Relaxed structures: TiTaSn

Films of TiTaSn with (001) faces were cut to different thicknesses. Each has the bulk's composition, and bare surfaces. The in-plane lattice was held at the bulk's, and all atoms relaxed.

TiTaSn (I4/mmm), relaxed in PBEsol (Quantum ESPRESSO):
{"group": "I4/mmm", "cell": {"a": 3.951, "c": 14.61}, "sites": [["Sn", "4e", 0, 0, 0.3517], ["Ta", "4c", 0, 0.5, 0], ["Ti", "4e", 0, 0, 0.1611]]}

TiTaSn (I4/mmm), relaxed in rVV10 (our DFT code):
{"group": "I4/mmm", "cell": {"a": 4.035, "c": 14.773}, "sites": [["Sn", "4e", 0, 0, 0.3497], ["Ta", "4c", 0, 0.5, 0], ["Ti", "4e", 0, 0, 0.1575]]}

The (001) surface of TiTaSn (I4/mmm), 7.3 Å film, relaxed in r2SCAN (our DFT code):
6
Lattice="3.985 0 0 0 3.985 0 0 0 17.7073" pbc="T T F"
Sn 0 0 6.565
Ti 1.992 1.992 6.71
Ta 1.992 0 8.854
Ta 0 1.992 8.854
Ti 1.992 1.992 10.997
Sn 0 0 11.142

The (001) surface of TiTaSn (I4/mmm), 7.3 Å film, relaxed in PBEsol (Quantum ESPRESSO):
6
Lattice="3.9509 0 0 0 3.9509 0 0 0 17.7073" pbc="T T F"
Sn 0 0 6.573
Ti 1.975 1.975 6.726
Ta 1.975 0 8.854
Ta 0 1.975 8.854
Ti 1.975 1.975 10.981
Sn 0 0 11.134

The (001) surface of TiTaSn (I4/mmm), 7.3 Å film, relaxed in rVV10 (our DFT code):
6
Lattice="4.0346 0 0 0 4.0346 0 0 0 17.7073" pbc="T T F"
Sn 0 0 6.513
Ti 2.017 2.017 6.724
Ta 2.017 0 8.854
Ta 0 2.017 8.854
Ti 2.017 2.017 10.983
Sn 0 0 11.195

The (001) surface of TiTaSn (I4/mmm), 14.6 Å film, relaxed in r2SCAN (our DFT code):
12
Lattice="3.985 0 0 0 3.985 0 0 0 25.0143" pbc="T T F"
Sn 0 0 6.546
Ti 1.992 1.992 6.684
Ta 1.992 0 8.826
Ta 0 1.992 8.826
Sn 0 0 11.011
Ti 1.992 1.992 11.184
Ti 0 0 13.83
Sn 1.992 1.992 14.003
Ta 1.992 0 16.188
Ta 0 1.992 16.188
Ti 0 0 18.33
Sn 1.992 1.992 18.468

The (001) surface of TiTaSn (I4/mmm), 14.6 Å film, relaxed in PBEsol (Quantum ESPRESSO):
12
Lattice="3.9509 0 0 0 3.9509 0 0 0 25.0143" pbc="T T F"
Sn 0 0 6.577
Ti 1.975 1.975 6.73
Ta 1.975 0 8.853
Ta 0 1.975 8.853
Sn 0 0 11.032
Ti 1.975 1.975 11.189
Ti 0 0 13.825
Sn 1.975 1.975 13.982
Ta 1.975 0 16.162
Ta 0 1.975 16.162
Ti 0 0 18.284
Sn 1.975 1.975 18.438

The (001) surface of TiTaSn (I4/mmm), 14.6 Å film, relaxed in rVV10 (our DFT code):
12
Lattice="4.0346 0 0 0 4.0346 0 0 0 25.0143" pbc="T T F"
Sn 0 0 6.471
Ti 2.017 2.017 6.681
Ta 2.017 0 8.807
Ta 0 2.017 8.807
Sn 0 0 11.037
Ti 2.017 2.017 11.132
Ti 0 0 13.882
Sn 2.017 2.017 13.978
Ta 2.017 0 16.207
Ta 0 2.017 16.207
Ti 0 0 18.333
Sn 2.017 2.017 18.543

The (001) surface of TiTaSn (I4/mmm), 21.9 Å film, relaxed in r2SCAN (our DFT code):
18
Lattice="3.985 0 0 0 3.985 0 0 0 32.3213" pbc="T T F"
Sn 0 0 6.519
Ti 1.992 1.992 6.662
Ta 1.992 0 8.8
Ta 0 1.992 8.8
Sn 0 0 10.984
Ti 1.992 1.992 11.164
Ti 0 0 13.794
Sn 1.992 1.992 13.984
Ta 1.992 0 16.161
Ta 0 1.992 16.161
Sn 1.992 1.992 18.337
Ti 0 0 18.528
Ti 1.992 1.992 21.157
Sn 0 0 21.337
Ta 1.992 0 23.521
Ta 0 1.992 23.521
Ti 1.992 1.992 25.659
Sn 0 0 25.802

The (001) surface of TiTaSn (I4/mmm), 21.9 Å film, relaxed in PBEsol (Quantum ESPRESSO):
18
Lattice="3.9509 0 0 0 3.9509 0 0 0 32.3213" pbc="T T F"
Sn 0 0 6.576
Ti 1.975 1.975 6.735
Ta 1.975 0 8.852
Ta 0 1.975 8.852
Sn 0 0 11.03
Ti 1.975 1.975 11.196
Ti 0 0 13.815
Sn 1.975 1.975 13.99
Ta 1.975 0 16.161
Ta 0 1.975 16.161
Sn 1.975 1.975 18.331
Ti 0 0 18.507
Ti 1.975 1.975 21.125
Sn 0 0 21.291
Ta 1.975 0 23.47
Ta 0 1.975 23.47
Ti 1.975 1.975 25.587
Sn 0 0 25.746

The (001) surface of TiTaSn (I4/mmm), 21.9 Å film, relaxed in rVV10 (our DFT code):
18
Lattice="4.0346 0 0 0 4.0346 0 0 0 32.3213" pbc="T T F"
Sn 0 0 6.43
Ti 2.017 2.017 6.644
Ta 2.017 0 8.766
Ta 0 2.017 8.766
Sn 0 0 10.994
Ti 2.017 2.017 11.096
Ti 0 0 13.834
Sn 2.017 2.017 13.94
Ta 2.017 0 16.161
Ta 0 2.017 16.161
Sn 2.017 2.017 18.381
Ti 0 0 18.487
Ti 2.017 2.017 21.226
Sn 0 0 21.327
Ta 2.017 0 23.555
Ta 0 2.017 23.555
Ti 2.017 2.017 25.677
Sn 0 0 25.891
